LaYScBiO6 (Pm)

This crystal was derived from LaSc2BiO6 (Pmm2; itself made from BiFeO3 by substitution) by replacing 50% of the Sc by Ti in an ordered pattern, then replacing Ti by Y.

Structure relaxed by PBEsol in the program Quantum ESPRESSO. Also run on that structure: optB86b-vdW (VASP). Relaxed separately: the machine-learned potential MACE-MPA-0.

Computing times, on virtual CPUs of a shared server
Method | k-points | One run
PBEsol (Quantum ESPRESSO) | 9×4×6 | 4.1 min on 16 CPUs
optB86b-vdW (VASP) | 9×4×6 | not given
MACE-MPA-0 | n/a | under 1 s on 1 CPU
One run is the wall time to compute the 10-atom cell from scratch, at fixed geometry with those k-points, plus any analysis of its bands, orbitals and charges, which differs between methods.

A machine-learned potential finds that this structure, once disturbed, distorts and gains at least 87 meV per atom. Spin-orbit coupling is left out of the properties listed below, though the crystal holds Bi.

data_LaYScBiO6
_symmetry_space_group_name_H-M 'Pm'
_symmetry_Int_Tables_number 6
_cell_length_a 5.283
_cell_length_b 3.571
_cell_length_c 8.032
_cell_angle_alpha 90
_cell_angle_beta 94.56
_cell_angle_gamma 90
loop_
_atom_site_label
_atom_site_fract_x
_atom_site_fract_y
_atom_site_fract_z
O1 0.8212 0 0.3563
O2 0.6594 0 0.006
O3 0.2244 0.5 0.1841
O4 0.8573 0 0.7184
O5 0.3341 0 0.5052
O6 0.3137 0.5 0.7866
Y1 0.4498 0 0.2421
Sc1 0.4766 0 0.7455
La1 0.0123 0.5 0.5033
Bi1 0.9353 0.5 0.9525

Property | Method and value
Band gap (eV) | PBEsol gives 1.99, optB86b-vdW gives 2.08
Formation energy (eV/atom) | PBEsol gives −2.829, MACE-MPA-0 gives −2.938
Volume per atom (Å³) | PBEsol gives 15.10, MACE-MPA-0 gives 15.82
Harmonic-mean electron mass (m_e) | optB86b-vdW gives 1.023
Harmonic-mean hole mass (m_e) | optB86b-vdW gives 2.39

In PBEsol the gap is direct; the valence edge is mainly O p; the conduction edge is mainly O p and Bi p.

At 0 K, MACE-MPA-0 finds it unstable, with imaginary vibration at the zone centre (down to 59i cm⁻¹).